Relaxed structures: ZnGaAlS4

In ZnGaAlS4, every S atom was replaced by O or Se. Each began in the structure of ZnGaAlS4, and the atoms and the lattice relaxed within its symmetry.

ZnGaAlS4 (I-4), relaxed in PBEsol (Quantum ESPRESSO):
{"group": "I-4", "cell": {"a": 5.248, "c": 10.333}, "sites": [["Al", "2b", 0, 0, 0.5], ["Ga", "2d", 0, 0.5, 0.75], ["S", "8g", 0.236, 0.7463, 0.3694], ["Zn", "2a", 0, 0, 0]]}

ZnGaAlO4 (I-4), relaxed in r2SCAN (VASP):
{"group": "I-4", "cell": {"a": 4.481, "c": 8.674}, "sites": [["Al", "2b", 0, 0, 0.5], ["Ga", "2d", 0, 0.5, 0.75], ["O", "8g", 0.2031, 0.2565, 0.614], ["Zn", "2a", 0, 0, 0]]}

ZnGaAlO4 (I-4), relaxed in PBEsol (Quantum ESPRESSO):
{"group": "I-4", "cell": {"a": 4.472, "c": 8.695}, "sites": [["Al", "2b", 0, 0, 0.5], ["Ga", "2d", 0, 0.5, 0.75], ["O", "8g", 0.206, 0.2564, 0.6148], ["Zn", "2a", 0, 0, 0]]}

ZnGaAlSe4 (I-4), held on the lattice of ZnGaAlS4, relaxed in r2SCAN (VASP):
{"group": "I-4", "cell": {"a": 5.305, "c": 10.387}, "sites": [["Al", "2b", 0, 0, 0.5], ["Ga", "2d", 0, 0.5, 0.75], ["Se", "8g", 0.2229, 0.7303, 0.3634], ["Zn", "2a", 0, 0, 0]]}

ZnGaAlSe4 (I-4), held on the lattice of ZnGaAlS4, relaxed in PBEsol (Quantum ESPRESSO):
{"group": "I-4", "cell": {"a": 5.248, "c": 10.333}, "sites": [["Al", "2b", 0, 0, 0.5], ["Ga", "2d", 0, 0.5, 0.75], ["Se", "8g", 0.2179, 0.7229, 0.361], ["Zn", "2a", 0, 0, 0]]}
